Crystal record: Mg2CuGa3 (Pmm2)

Mg2CuGa3 was derived from Mg2PdGa3 (Pmm2) by replacing Pd by Cu.

How was it computed?
Our DFT code relaxed the cell in r2SCAN, with our DFT code's soft PAW datasets, plane waves to 500 eV, Gaussian smearing of 0.1 eV. A copy was also relaxed with the hybrid HSE06 (our DFT code) and PBEsol (our DFT code).

Computing times, on virtual CPUs of a shared AMD EPYC server
Method | k-points | One run
r2SCAN (our DFT code) | 11×8×5 | 41 s on 1 CPU
r2SCAN (VASP) | 11×8×5 | not given
PBEsol (our DFT code) | 11×8×5 | 34 s on 1 CPU
rMS-RPBEl (VASP) | 11×8×5 | not given
r2SCAN+rVV10 (our DFT code) | 11×8×5 | 34 s on 1 CPU
HSE06 (our DFT code) | 9×7×4 | 65 s on 4 CPUs
HSE12+SOC (our DFT code) | 9×7×4 | 3.7 min on 12 CPUs
One run is the wall time to compute the 6-atom cell from scratch, at fixed geometry with those k-points, plus any analysis of its bands, orbitals and charges, which differs between methods.

A machine-learned potential finds that this structure, once disturbed, distorts and gains at least 13 meV per atom. HSE06 tends to make a metal's bands too wide and its moments too large, so a GGA is often nearer to measurement. The density of states is a broadened average over interpolated bands, and can be 20% or more from the value at the Fermi level itself. A review of the runs doubts the density of states from HSE06 (our DFT code) and HSE12+SOC (our DFT code), as the k-mesh, or the interpolation on it, may be too coarse.

What does the calculation predict?
Property | r2SCAN | HSE06 | PBEsol
Formation energy (eV/atom) | −0.130 | −0.140 | −0.141
Volume per atom (Å³) | 16.98 | 17.56 | 16.85
Bulk modulus (GPa) | n/a | n/a | 63
Density of states at E_F (states/eV per atom) | 0.30 | 0.25 | 0.32
Highest phonon at Γ (cm⁻¹) | n/a | n/a | 249

It has no band gap in r2SCAN. It has none in HSE06 or HSE12+SOC either. Local-orbital PBEsol in the program CP2K has no result, as it failed a test of convergence.

What is known of its stability?
At 0 K, PBEsol finds no imaginary vibration at the zone centre, though the machine-learned potential PET-OMat-S finds it unstable, with imaginary vibration in a supercell of 48 atoms (down to 59i cm⁻¹).

Where are the atoms?
{"space_group": "Pmm2 (No. 25)", "abc_angstrom": [3.164, 4.312, 7.466], "angles": [90, 90, 90], "sites": [["Mg", "1a", 0, 0, 0.9986], ["Mg", "1b", 0, 0.5, 0.4635], ["Ga", "1c", 0.5, 0, 0.6352], ["Ga", "1d", 0.5, 0.5, 0.1518], ["Ga", "1d", 0.5, 0.5, 0.812], ["Cu", "1c", 0.5, 0, 0.31]]}